Relaxed structures: CdSe

Films of CdSe with (110) faces were cut to different thicknesses. Each has the bulk's composition, and bare surfaces. The in-plane lattice was held at the bulk's, and all atoms relaxed.

The (110) surface of CdSe (F-43m), 6.6 Å film, relaxed in PBE (Quantum ESPRESSO):
6
Lattice="6.2021 0 0 0 4.3856 0 0 0 17.3855" pbc="T T F"
Se 1.565 0 6.341
Cd 2.863 2.193 6.928
Cd 0.255 0 8.693
Se 4.844 2.193 8.693
Cd 2.863 2.193 10.457
Se 1.565 0 11.044

The (110) surface of CdSe (F-43m), 8.8 Å film, relaxed in PBE (Quantum ESPRESSO):
8
Lattice="6.2021 0 0 0 4.3856 0 0 0 19.5783" pbc="T T F"
Se 1.591 0 6.294
Cd 2.808 2.193 7.06
Cd 0.125 0 8.5
Se 4.78 2.193 8.798
Se 1.678 0 10.781
Cd 3.226 2.193 11.079
Cd 5.909 0 12.519
Se 4.692 2.193 13.284

The (110) surface of CdSe (F-43m), 11.0 Å film, relaxed in PBE (Quantum ESPRESSO):
10
Lattice="6.2021 0 0 0 4.3856 0 0 0 21.771" pbc="T T F"
Se 1.528 0 6.322
Cd 2.777 2.193 7.002
Cd 0.141 0 8.596
Se 4.775 2.193 8.712
Se 1.62 0 10.886
Cd 3.196 2.193 10.886
Se 4.775 2.193 13.059
Cd 0.141 0 13.175
Cd 2.777 2.193 14.769
Se 1.528 0 15.449

The (110) surface of CdSe (F-43m), 13.2 Å film, relaxed in PBE (Quantum ESPRESSO):
12
Lattice="6.2021 0 0 0 4.3856 0 0 0 23.9638" pbc="T T F"
Se 1.532 0 6.306
Cd 2.763 2.193 7.032
Cd 0.101 0 8.544
Se 4.75 2.193 8.756
Se 1.624 0 10.816
Cd 3.184 2.193 10.971
Cd 0.083 0 12.992
Se 4.726 2.193 13.148
Se 1.649 0 15.208
Cd 3.202 2.193 15.42
Cd 5.864 0 16.931
Se 4.633 2.193 17.658
